Relaxed structures: HfZr7N8

The amount of S in HfZr7N8 was varied, by putting it in place of one N atom (site 1 of 4) in cells of 64 and 16 atoms. In each cell the atoms and the lattice relaxed.

HfZr7N8 (P-6m2), relaxed in PBEsol:
{"group": "P-6m2", "cell": {"a": 3.159, "c": 21.736}, "sites": [["Hf", "1f", "2/3", "1/3", 0.5], ["N", "2g", 0, 0, 0.0626], ["N", "2g", 0, 0, 0.1879], ["N", "2g", 0, 0, 0.3131], ["N", "2g", 0, 0, 0.4387], ["Zr", "1e", "2/3", "1/3", 0], ["Zr", "2h", "1/3", "2/3", 0.1252], ["Zr", "2h", "1/3", "2/3", 0.3755], ["Zr", "2i", "2/3", "1/3", 0.2503]]}

HfZr7N8 (P-6m2), relaxed in r2SCAN+rVV10:
{"group": "P-6m2", "cell": {"a": 3.174, "c": 21.874}, "sites": [["Hf", "1f", "2/3", "1/3", 0.5], ["N", "2g", 0, 0, 0.0626], ["N", "2g", 0, 0, 0.1879], ["N", "2g", 0, 0, 0.3132], ["N", "2g", 0, 0, 0.4389], ["Zr", "1e", "2/3", "1/3", 0], ["Zr", "2h", "1/3", "2/3", 0.1252], ["Zr", "2h", "1/3", "2/3", 0.3756], ["Zr", "2i", "2/3", "1/3", 0.2504]]}

HfZr7N8 (P-6m2), relaxed in HSE06:
{"group": "P-6m2", "cell": {"a": 3.17, "c": 21.766}, "sites": [["Hf", "1f", "2/3", "1/3", 0.5], ["N", "2g", 0, 0, 0.0626], ["N", "2g", 0, 0, 0.1878], ["N", "2g", 0, 0, 0.3129], ["N", "2g", 0, 0, 0.4385], ["Zr", "1e", "2/3", "1/3", 0], ["Zr", "2h", "1/3", "2/3", 0.1251], ["Zr", "2h", "1/3", "2/3", 0.3753], ["Zr", "2i", "2/3", "1/3", 0.2503]]}

S substituting for N (site 1 of 4) in HfZr7N8 (P-6m2), 3.12% S, relaxed in r2SCAN:
{"group": "P3m1", "cell": {"a": 6.388, "c": 22.056}, "sites": [["Hf", "1b", "1/3", "2/3", 0.5003], ["Hf", "3d", 0.3512, 0.1756, 0.4944], ["N", "1a", 0, 0, 0.0627], ["N", "1a", 0, 0, 0.187], ["N", "1a", 0, 0, 0.3112], ["N", "1a", 0, 0, 0.4358], ["N", "1a", 0, 0, 0.6901], ["N", "1a", 0, 0, 0.8142], ["N", "1a", 0, 0, 0.9384], ["N", "3d", 0, 0.5, 0.0627], ["N", "3d", 0, 0.5, 0.9383], ["N", "3d", 0.0001, 0.5001, 0.187], ["N", "3d", 0.0006, 0.5003, 0.3115], ["N", "3d", 0.0009, 0.5005, 0.5608], ["N", "3d", 0.0051, 0.5026, 0.4363], ["N", "3d", 0.5003, 0.0007, 0.8138], ["N", "3d", 0.5022, 0.0043, 0.6894], ["S", "1a", 0, 0, 0.5612], ["Zr", "1b", "1/3", "2/3", 0.0005], ["Zr", "1b", "1/3", "2/3", 0.249], ["Zr", "1b", "1/3", "2/3", 0.7532], ["Zr", "1c", "2/3", "1/3", 0.1248], ["Zr", "1c", "2/3", "1/3", 0.3718], ["Zr", "1c", "2/3", "1/3", 0.6245], ["Zr", "1c", "2/3", "1/3", 0.8762], ["Zr", "3d", 0.1663, 0.3326, 0.3736], ["Zr", "3d", 0.1666, 0.3332, 0.8764], ["Zr", "3d", 0.1666, 0.3332, 0.1248], ["Zr", "3d", 0.1746, 0.3491, 0.6298], ["Zr", "3d", 0.3326, 0.1663, 0.7516], ["Zr", "3d", 0.3333, 0.1666, 0.2488], ["Zr", "3d", 0.3333, 0.1666, 0.0004]]}

S substituting for N (site 1 of 4) in HfZr7N8 (P-6m2), 3.12% S, relaxed in PBEsol:
{"group": "P3m1", "cell": {"a": 6.343, "c": 21.873}, "sites": [["Hf", "1b", "1/3", "2/3", 0.5002], ["Hf", "3d", 0.3501, 0.175, 0.4945], ["N", "1a", 0, 0, 0.0626], ["N", "1a", 0, 0, 0.1869], ["N", "1a", 0, 0, 0.3112], ["N", "1a", 0, 0, 0.4359], ["N", "1a", 0, 0, 0.6898], ["N", "1a", 0, 0, 0.8141], ["N", "1a", 0, 0, 0.9384], ["N", "3d", 0, 0.5, 0.9383], ["N", "3d", 0, 0.5, 0.0627], ["N", "3d", 0, 0.5, 0.187], ["N", "3d", 0.0005, 0.5003, 0.3114], ["N", "3d", 0.0007, 0.5003, 0.5611], ["N", "3d", 0.0045, 0.5022, 0.436], ["N", "3d", 0.5002, 0.0005, 0.8139], ["N", "3d", 0.502, 0.0041, 0.6895], ["S", "1a", 0, 0, 0.5615], ["Zr", "1b", "1/3", "2/3", 0.0004], ["Zr", "1b", "1/3", "2/3", 0.249], ["Zr", "1b", "1/3", "2/3", 0.7531], ["Zr", "1c", "2/3", "1/3", 0.1248], ["Zr", "1c", "2/3", "1/3", 0.3719], ["Zr", "1c", "2/3", "1/3", 0.6245], ["Zr", "1c", "2/3", "1/3", 0.8762], ["Zr", "3d", 0.1664, 0.3328, 0.3735], ["Zr", "3d", 0.1666, 0.3332, 0.8764], ["Zr", "3d", 0.1666, 0.3332, 0.1248], ["Zr", "3d", 0.1743, 0.3485, 0.6298], ["Zr", "3d", 0.3328, 0.1664, 0.7517], ["Zr", "3d", 0.3332, 0.1666, 0.2487], ["Zr", "3d", 0.3333, 0.1666, 0.0004]]}

S substituting for N (site 1 of 4) in HfZr7N8 (P-6m2), 3.12% S, relaxed in r2SCAN+rVV10:
{"group": "P3m1", "cell": {"a": 6.375, "c": 22.011}, "sites": [["Hf", "1b", "1/3", "2/3", 0.5002], ["Hf", "3d", 0.351, 0.1755, 0.4944], ["N", "1a", 0, 0, 0.0627], ["N", "1a", 0, 0, 0.187], ["N", "1a", 0, 0, 0.3112], ["N", "1a", 0, 0, 0.4359], ["N", "1a", 0, 0, 0.6901], ["N", "1a", 0, 0, 0.8141], ["N", "1a", 0, 0, 0.9384], ["N", "3d", 0, 0.5, 0.9383], ["N", "3d", 0, 0.5, 0.0627], ["N", "3d", 0.0001, 0.5001, 0.187], ["N", "3d", 0.0006, 0.5003, 0.3115], ["N", "3d", 0.0009, 0.5004, 0.5608], ["N", "3d", 0.0052, 0.5026, 0.4363], ["N", "3d", 0.5003, 0.0007, 0.8138], ["N", "3d", 0.5022, 0.0044, 0.6894], ["S", "1a", 0, 0, 0.5612], ["Zr", "1b", "1/3", "2/3", 0.0005], ["Zr", "1b", "1/3", "2/3", 0.249], ["Zr", "1b", "1/3", "2/3", 0.7532], ["Zr", "1c", "2/3", "1/3", 0.1248], ["Zr", "1c", "2/3", "1/3", 0.3719], ["Zr", "1c", "2/3", "1/3", 0.6244], ["Zr", "1c", "2/3", "1/3", 0.8762], ["Zr", "3d", 0.1663, 0.3326, 0.3736], ["Zr", "3d", 0.1666, 0.3332, 0.1248], ["Zr", "3d", 0.1666, 0.3332, 0.8764], ["Zr", "3d", 0.1745, 0.349, 0.6298], ["Zr", "3d", 0.3326, 0.1663, 0.7516], ["Zr", "3d", 0.3333, 0.1666, 0.0004], ["Zr", "3d", 0.3333, 0.1666, 0.2488]]}

S substituting for N (site 1 of 4) in HfZr7N8 (P-6m2), 3.12% S, relaxed in HSE06:
{"group": "P3m1", "cell": {"a": 6.367, "c": 21.891}, "sites": [["Hf", "1b", "1/3", "2/3", 0.5002], ["Hf", "3d", 0.3507, 0.1753, 0.4945], ["N", "1a", 0, 0, 0.0626], ["N", "1a", 0, 0, 0.1868], ["N", "1a", 0, 0, 0.311], ["N", "1a", 0, 0, 0.4356], ["N", "1a", 0, 0, 0.6902], ["N", "1a", 0, 0, 0.8142], ["N", "1a", 0, 0, 0.9384], ["N", "3d", 0, 0.5, 0.9383], ["N", "3d", 0.0002, 0.5001, 0.1869], ["N", "3d", 0.0006, 0.5003, 0.3113], ["N", "3d", 0.0007, 0.5004, 0.5613], ["N", "3d", 0.0051, 0.5025, 0.4359], ["N", "3d", 0.5, 0, 0.0626], ["N", "3d", 0.5004, 0.0007, 0.8139], ["N", "3d", 0.5021, 0.0043, 0.6896], ["S", "1a", 0, 0, 0.5617], ["Zr", "1b", "1/3", "2/3", 0.0005], ["Zr", "1b", "1/3", "2/3", 0.2489], ["Zr", "1b", "1/3", "2/3", 0.7534], ["Zr", "1c", "2/3", "1/3", 0.1247], ["Zr", "1c", "2/3", "1/3", 0.3717], ["Zr", "1c", "2/3", "1/3", 0.6248], ["Zr", "1c", "2/3", "1/3", 0.8763], ["Zr", "3d", 0.1663, 0.3326, 0.3734], ["Zr", "3d", 0.1666, 0.3332, 0.1247], ["Zr", "3d", 0.1666, 0.3332, 0.8765], ["Zr", "3d", 0.1746, 0.3492, 0.63], ["Zr", "3d", 0.3325, 0.1663, 0.7517], ["Zr", "3d", 0.3333, 0.1666, 0.0004], ["Zr", "3d", 0.3333, 0.1667, 0.2486]]}

S substituting for N (site 1 of 4) in HfZr7N8 (P-6m2), 12.5% S, relaxed in r2SCAN:
16
Lattice="3.2113 0 0 -1.6056 2.781 0 0 0 22.7318" pbc="T T T"
Zr 1.606 0.927 0.061
N 0 0 1.427
Zr 0 1.854 2.788
N 0 0 4.165
Zr 1.606 0.927 5.525
N 0 0 6.914
Zr 0 1.854 8.252
N 0 0 9.667
Hf 1.606 0.927 10.907
S 0 0 12.739
Zr 0 1.854 14.636
N 0 0 15.932
Zr 1.606 0.927 17.323
N 0 0 18.678
Zr 0 1.854 20.053
N 0 0 21.422

S substituting for N (site 1 of 4) in HfZr7N8 (P-6m2), 12.5% S, relaxed in PBEsol:
16
Lattice="3.1866 0 0 -1.5933 2.7597 0 0 0 22.5364" pbc="T T T"
Zr 1.593 0.92 0.058
N 0 0 1.413
Zr 0 1.84 2.766
N 0 0 4.127
Zr 1.593 0.92 5.476
N 0 0 6.849
Zr 0 1.84 8.183
N 0 0 9.583
Hf 1.593 0.92 10.821
S 0 0 12.639
Zr 0 1.84 14.51
N 0 0 15.79
Zr 1.593 0.92 17.17
N 0 0 18.518
Zr 0 1.84 19.882
N 0 0 21.237

S substituting for N (site 1 of 4) in HfZr7N8 (P-6m2), 12.5% S, relaxed in r2SCAN+rVV10:
16
Lattice="3.2045 0 0 -1.6023 2.7752 0 0 0 22.6831" pbc="T T T"
Zr 1.602 0.925 0.061
N 0 0 1.424
Zr 0 1.85 2.783
N 0 0 4.156
Zr 1.602 0.925 5.514
N 0 0 6.899
Zr 0 1.85 8.235
N 0 0 9.646
Hf 1.602 0.925 10.885
S 0 0 12.712
Zr 0 1.85 14.602
N 0 0 15.897
Zr 1.602 0.925 17.285
N 0 0 18.638
Zr 0 1.85 20.009
N 0 0 21.376

S substituting for N (site 1 of 4) in HfZr7N8 (P-6m2), 12.5% S, relaxed in HSE06:
16
Lattice="3.1993 0 0 -1.5996 2.7707 0 0 0 22.5712" pbc="T T T"
Zr 1.6 0.924 0.064
N 0 0 1.417
Zr 0 1.847 2.763
N 0 0 4.132
Zr 1.6 0.924 5.483
N 0 0 6.862
Zr 0 1.847 8.184
N 0 0 9.582
Hf 1.6 0.924 10.833
S 0 0 12.66
Zr 0 1.847 14.535
N 0 0 15.83
Zr 1.6 0.924 17.207
N 0 0 18.548
Zr 0 1.847 19.91
N 0 0 21.273
